Relaxed structures: Y3PtNi2

In Y3PtNi2, every Pt atom was replaced by Co, Cu or Ir. Each began in the structure of Y3PtNi2, and the atoms and the lattice relaxed within its symmetry.

Y3PtNi2 (P4/mmm), relaxed in BEEF-vdW (VASP):
{"group": "P4/mmm", "cell": {"a": 3.434, "c": 10.345}, "sites": [["Ni", "2h", 0.5, 0.5, 0.1639], ["Pt", "1d", 0.5, 0.5, 0.5], ["Y", "1a", 0, 0, 0], ["Y", "2g", 0, 0, 0.3278]]}

Y3PtNi2 (P4/mmm), relaxed in HSE03 (our DFT code):
{"group": "P4/mmm", "cell": {"a": 3.42, "c": 10.233}, "sites": [["Ni", "2h", 0.5, 0.5, 0.1639], ["Pt", "1d", 0.5, 0.5, 0.5], ["Y", "1a", 0, 0, 0], ["Y", "2g", 0, 0, 0.3292]]}

Y3CoNi2 (P4/mmm), spin-polarized, relaxed in BEEF-vdW (VASP):
{"group": "P4/mmm", "cell": {"a": 3.376, "c": 10.211}, "sites": [["Co", "1d", 0.5, 0.5, 0.5], ["Ni", "2h", 0.5, 0.5, 0.1662], ["Y", "1a", 0, 0, 0], ["Y", "2g", 0, 0, 0.3363]]}

Y3CoNi2 (P4/mmm), spin-polarized, relaxed in HSE06 (our DFT code):
{"group": "P4/mmm", "cell": {"a": 3.429, "c": 10.339}, "sites": [["Co", "1d", 0.5, 0.5, 0.5], ["Ni", "2h", 0.5, 0.5, 0.1622], ["Y", "1a", 0, 0, 0], ["Y", "2g", 0, 0, 0.3366]]}

Y3CuNi2 (P4/mmm), relaxed in PBEsol (our DFT code):
{"group": "P4/mmm", "cell": {"a": 3.36, "c": 10.116}, "sites": [["Cu", "1d", 0.5, 0.5, 0.5], ["Ni", "2h", 0.5, 0.5, 0.1639], ["Y", "1a", 0, 0, 0], ["Y", "2g", 0, 0, 0.3263]]}

Y3CuNi2 (P4/mmm), relaxed in BEEF-vdW (VASP):
{"group": "P4/mmm", "cell": {"a": 3.427, "c": 10.307}, "sites": [["Cu", "1d", 0.5, 0.5, 0.5], ["Ni", "2h", 0.5, 0.5, 0.1642], ["Y", "1a", 0, 0, 0], ["Y", "2g", 0, 0, 0.3259]]}

Y3CuNi2 (P4/mmm), relaxed in HSE06 (our DFT code):
{"group": "P4/mmm", "cell": {"a": 3.411, "c": 10.259}, "sites": [["Cu", "1d", 0.5, 0.5, 0.5], ["Ni", "2h", 0.5, 0.5, 0.1618], ["Y", "1a", 0, 0, 0], ["Y", "2g", 0, 0, 0.3243]]}

Y3IrNi2 (P4/mmm), relaxed in PBEsol (our DFT code):
{"group": "P4/mmm", "cell": {"a": 3.33, "c": 10.196}, "sites": [["Ir", "1d", 0.5, 0.5, 0.5], ["Ni", "2h", 0.5, 0.5, 0.1629], ["Y", "1a", 0, 0, 0], ["Y", "2g", 0, 0, 0.3308]]}

Y3IrNi2 (P4/mmm), relaxed in BEEF-vdW (VASP):
{"group": "P4/mmm", "cell": {"a": 3.396, "c": 10.348}, "sites": [["Ir", "1d", 0.5, 0.5, 0.5], ["Ni", "2h", 0.5, 0.5, 0.1635], ["Y", "1a", 0, 0, 0], ["Y", "2g", 0, 0, 0.3318]]}

Y3IrNi2 (P4/mmm), relaxed in HSE03 (our DFT code):
{"group": "P4/mmm", "cell": {"a": 3.365, "c": 10.294}, "sites": [["Ir", "1d", 0.5, 0.5, 0.5], ["Ni", "2h", 0.5, 0.5, 0.1627], ["Y", "1a", 0, 0, 0], ["Y", "2g", 0, 0, 0.331]]}

Y3IrNi2 (P4/mmm), relaxed in HSE06 (our DFT code):
{"group": "P4/mmm", "cell": {"a": 3.361, "c": 10.296}, "sites": [["Ir", "1d", 0.5, 0.5, 0.5], ["Ni", "2h", 0.5, 0.5, 0.1627], ["Y", "1a", 0, 0, 0], ["Y", "2g", 0, 0, 0.3309]]}
